Orthorhombic WRhPt3Ni from first principles

The starting structure is a calculated one from the Alexandria database (agm005023923).

How was it computed?
We optimised the atoms and lattice with plane-wave r2SCAN in our DFT code, keeping the symmetry. We then ran the hybrid HSE06 (our DFT code) on the result. For comparison we relaxed it with PBEsol (our DFT code) and the machine-learned potential PET-OMat-S.

Computing times, on virtual CPUs of a shared Intel Xeon server
Method | k-points | One run
r2SCAN (our DFT code) | 11×11×4 | 3.9 min on 2 CPUs
PBEsol (our DFT code) | 11×11×4 | 2.4 min on 2 CPUs
TM (VASP) | 11×11×4 | not given
r2SCAN (our DFT code, second run) | 11×11×4 | 2.9 min on 2 CPUs
HSE06 (our DFT code) | 10×10×4 | 3 min on 16 CPUs
PET-OMat-S | n/a | under 1 s on 1 CPU
One run is the wall time to compute the 12-atom cell from scratch, at fixed geometry with those k-points, plus any analysis of its bands, orbitals and charges, which differs between methods.

The properties listed below are for a state with no moment on Ni. HSE06 tends to make a metal's bands too wide and its moments too large, so a GGA is often nearer to measurement. The density of states is a broadened average over interpolated bands, and can be 20% or more from the value at the Fermi level itself.

Where are the atoms?
The crystal is orthorhombic (Cmcm). Its primitive cell in fractional coordinates:
a, b, c = 2.75, 7.179, 8.871 Å; α, β, γ = 90°, 90°, 78.96°
Ni 0.7807 0.4385 0.75
Ni 0.2193 0.5615 0.25
Rh 0.4462 0.1076 0.75
Rh 0.5538 0.8924 0.25
W 0 0 0
W 0 0 0.5
Pt 0.1179 0.7642 0.75
Pt 0.8821 0.2358 0.25
Pt 0.6655 0.669 0.4909
Pt 0.3345 0.331 0.5091
Pt 0.3345 0.331 0.9909
Pt 0.6655 0.669 0.0091

What does the calculation predict?
Property | r2SCAN | HSE06 | PBEsol | PET-OMat-S
Formation energy (eV/atom) | −0.149 | n/a | −0.168 | −0.161
Volume per atom (Å³) | 14.32 | n/a | 14.12 | 14.66
Bulk modulus (GPa) | n/a | n/a | 288 | 244
Density of states within 0.4 eV of E_F (states/eV per atom) | 1.01 | 0.73 | 1.06 | n/a
Shear modulus (GPa) | n/a | n/a | 101 | 81
Debye temperature from elasticity (K) | n/a | n/a | 325 | 293

It has no band gap in r2SCAN, and the states at the Fermi level are mainly Pt d and Ni d. It has none in HSE06 either.

What is known of its stability?
At 0 K, PBEsol finds no imaginary vibration at the zone centre.